Relaxed structures: La2Fe2Al2C

Biaxial strain was applied to La2Fe2Al2C in the (001) plane. Positive strain is tensile. Indices refer to the conventional cell of the ordered crystal (C2/m). The atoms and the rest of the lattice relaxed, so that the only stress is the imposed one.

La2Fe2Al2C (C2/m), relaxed in MS-PBEl (VASP):
{"group": "C2/m", "cell": {"a": 11.145, "b": 4.176, "c": 7.48, "beta": 130.89}, "sites": [["Al", "4i", 0.1739, 0, 0.6017], ["C", "2a", 0, 0, 0], ["Fe", "4i", 0.187, 0, 0.294], ["La", "4i", 0.0547, 0.5, 0.8247]]}

La2Fe2Al2C (C2/m), relaxed in HSE12s (our DFT code):
{"group": "C2/m", "cell": {"a": 11.457, "b": 4.115, "c": 7.463, "beta": 130.57}, "sites": [["Al", "4i", 0.1858, 0, 0.764], ["C", "2a", 0, 0, 0], ["Fe", "4i", 0.1822, 0, 0.0748], ["La", "4i", 0.047, 0.5, 0.2824]]}

La2Fe2Al2C (C2/m), relaxed in LDA (CP2K):
{"group": "C2/m", "cell": {"a": 10.768, "b": 4.156, "c": 7.334, "beta": 131.0}, "sites": [["Al", "4i", 0.1702, 0, 0.5991], ["C", "2a", 0, 0, 0], ["Fe", "4i", 0.1899, 0, 0.2962], ["La", "4i", 0.0609, 0.5, 0.8294]]}

La2Fe2Al2C (C2/m), -0.8% biaxial strain in the (001) plane, relaxed in r2SCAN (our DFT code):
{"group": "C2/m", "cell": {"a": 11.242, "b": 4.139, "c": 7.472, "beta": 130.64}, "sites": [["Al", "4i", 0.1783, 0, 0.6038], ["C", "2a", 0, 0, 0], ["Fe", "4i", 0.1842, 0, 0.2888], ["La", "4i", 0.056, 0.5, 0.8236]]}

La2Fe2Al2C (C2/m), -0.8% biaxial strain in the (001) plane, relaxed in PBEsol (our DFT code):
{"group": "C2/m", "cell": {"a": 10.76, "b": 4.151, "c": 7.387, "beta": 130.48}, "sites": [["Al", "4i", 0.1686, 0, 0.5979], ["C", "2a", 0, 0, 0], ["Fe", "4i", 0.1884, 0, 0.2939], ["La", "4i", 0.0608, 0.5, 0.831]]}

La2Fe2Al2C (C2/m), -0.8% biaxial strain in the (001) plane, relaxed in HSE06 (our DFT code):
{"group": "C2/m", "cell": {"a": 11.42, "b": 4.066, "c": 7.473, "beta": 130.71}, "sites": [["Al", "4i", 0.1841, 0, 0.6079], ["C", "2a", 0, 0, 0], ["Fe", "4i", 0.1816, 0, 0.2893], ["La", "4i", 0.0507, 0.5, 0.8167]]}

La2Fe2Al2C (C2/m), -0.8% biaxial strain in the (001) plane, relaxed in LDA (CP2K):
{"group": "C2/m", "cell": {"a": 10.682, "b": 4.123, "c": 7.35, "beta": 130.8}, "sites": [["Al", "4i", 0.1689, 0, 0.5977], ["C", "2a", 0, 0, 0], ["Fe", "4i", 0.1893, 0, 0.2963], ["La", "4i", 0.0624, 0.5, 0.831]]}

La2Fe2Al2C (C2/m), +0.8% biaxial strain in the (001) plane, relaxed in r2SCAN (our DFT code):
{"group": "C2/m", "cell": {"a": 11.361, "b": 4.206, "c": 7.446, "beta": 130.63}, "sites": [["Al", "4i", 0.1828, 0, 0.7578], ["C", "2a", 0, 0, 0], ["Fe", "4i", 0.1847, 0, 0.0813], ["La", "4i", 0.0533, 0.5, 0.2862]]}

La2Fe2Al2C (C2/m), +0.8% biaxial strain in the (001) plane, relaxed in PBEsol (our DFT code):
{"group": "C2/m", "cell": {"a": 10.933, "b": 4.218, "c": 7.358, "beta": 130.91}, "sites": [["Al", "4i", 0.1712, 0, 0.6005], ["C", "2a", 0, 0, 0], ["Fe", "4i", 0.1896, 0, 0.2938], ["La", "4i", 0.0577, 0.5, 0.8281]]}

La2Fe2Al2C (C2/m), +0.8% biaxial strain in the (001) plane, relaxed in HSE06 (our DFT code):
{"group": "C2/m", "cell": {"a": 11.386, "b": 4.132, "c": 7.462, "beta": 129.83}, "sites": [["Al", "4i", 0.1885, 0, 0.7651], ["C", "2a", 0, 0, 0], ["Fe", "4i", 0.1818, 0, 0.0747], ["La", "4i", 0.048, 0.5, 0.2819]]}

La2Fe2Al2C (C2/m), +0.8% biaxial strain in the (001) plane, relaxed in LDA (CP2K):
{"group": "C2/m", "cell": {"a": 10.853, "b": 4.189, "c": 7.319, "beta": 131.19}, "sites": [["Al", "4i", 0.1716, 0, 0.6004], ["C", "2a", 0, 0, 0], ["Fe", "4i", 0.1904, 0, 0.296], ["La", "4i", 0.0594, 0.5, 0.8279]]}

La2Fe2Al2C (C2/m), +1.6% biaxial strain in the (001) plane, relaxed in r2SCAN (our DFT code):
{"group": "C2/m", "cell": {"a": 11.322, "b": 4.239, "c": 7.438, "beta": 130.08}, "sites": [["Al", "4i", 0.1849, 0, 0.7601], ["C", "2a", 0, 0, 0], ["Fe", "4i", 0.1848, 0, 0.082], ["La", "4i", 0.0521, 0.5, 0.2852]]}

La2Fe2Al2C (C2/m), +1.6% biaxial strain in the (001) plane, relaxed in PBEsol (our DFT code):
{"group": "C2/m", "cell": {"a": 11.02, "b": 4.251, "c": 7.35, "beta": 131.19}, "sites": [["Al", "4i", 0.1724, 0, 0.6017], ["C", "2a", 0, 0, 0], ["Fe", "4i", 0.1902, 0, 0.2941], ["La", "4i", 0.0564, 0.5, 0.8269]]}

La2Fe2Al2C (C2/m), +1.6% biaxial strain in the (001) plane, relaxed in MS-PBEl (VASP):
{"group": "C2/m", "cell": {"a": 11.312, "b": 4.243, "c": 7.462, "beta": 131.19}, "sites": [["Al", "4i", 0.178, 0, 0.7507], ["C", "2a", 0, 0, 0], ["Fe", "4i", 0.1876, 0, 0.0815], ["La", "4i", 0.0522, 0.5, 0.2826]]}

La2Fe2Al2C (C2/m), +1.6% biaxial strain in the (001) plane, relaxed in HSE06 (our DFT code):
{"group": "C2/m", "cell": {"a": 11.353, "b": 4.164, "c": 7.463, "beta": 129.33}, "sites": [["Al", "4i", 0.1906, 0, 0.7676], ["C", "2a", 0, 0, 0], ["Fe", "4i", 0.1818, 0, 0.0751], ["La", "4i", 0.0468, 0.5, 0.2805]]}

La2Fe2Al2C (C2/m), +1.6% biaxial strain in the (001) plane, relaxed in HSE12s (our DFT code):
{"group": "C2/m", "cell": {"a": 11.402, "b": 4.18, "c": 7.462, "beta": 129.55}, "sites": [["Al", "4i", 0.1895, 0, 0.7679], ["C", "2a", 0, 0, 0], ["Fe", "4i", 0.1821, 0, 0.0752], ["La", "4i", 0.044, 0.5, 0.2792]]}

La2Fe2Al2C (C2/m), +1.6% biaxial strain in the (001) plane, relaxed in LDA (CP2K):
{"group": "C2/m", "cell": {"a": 10.94, "b": 4.223, "c": 7.308, "beta": 131.4}, "sites": [["Al", "4i", 0.173, 0, 0.6017], ["C", "2a", 0, 0, 0], ["Fe", "4i", 0.1909, 0, 0.2958], ["La", "4i", 0.058, 0.5, 0.8265]]}

La2Fe2Al2C (C2/m), +1.6% biaxial strain in the (001) plane, other dimensions held, relaxed in r2SCAN (our DFT code):
{"group": "C2/m", "cell": {"a": 11.402, "b": 4.239, "c": 7.509, "beta": 130.62}, "sites": [["Al", "4i", 0.1845, 0, 0.7604], ["C", "2a", 0, 0, 0], ["Fe", "4i", 0.1839, 0, 0.0801], ["La", "4i", 0.0522, 0.5, 0.2843]]}

La2Fe2Al2C (C2/m), +1.6% biaxial strain in the (001) plane, other dimensions held, relaxed in PBEsol (our DFT code):
{"group": "C2/m", "cell": {"a": 11.02, "b": 4.251, "c": 7.422, "beta": 131.15}, "sites": [["Al", "4i", 0.1726, 0, 0.6011], ["C", "2a", 0, 0, 0], ["Fe", "4i", 0.1888, 0, 0.2933], ["La", "4i", 0.0564, 0.5, 0.8274]]}

La2Fe2Al2C (C2/m), +1.6% biaxial strain in the (001) plane, other dimensions held, relaxed in HSE06 (our DFT code):
{"group": "C2/m", "cell": {"a": 11.424, "b": 4.164, "c": 7.52, "beta": 129.78}, "sites": [["Al", "4i", 0.1901, 0, 0.7681], ["C", "2a", 0, 0, 0], ["Fe", "4i", 0.1811, 0, 0.0739], ["La", "4i", 0.047, 0.5, 0.2797]]}

La2Fe2Al2C (C2/m), +1.6% biaxial strain in the (001) plane, other dimensions held, relaxed in LDA (CP2K):
{"group": "C2/m", "cell": {"a": 10.94, "b": 4.223, "c": 7.385, "beta": 131.44}, "sites": [["Al", "4i", 0.173, 0, 0.601], ["C", "2a", 0, 0, 0], ["Fe", "4i", 0.1896, 0, 0.2955], ["La", "4i", 0.0582, 0.5, 0.8272]]}
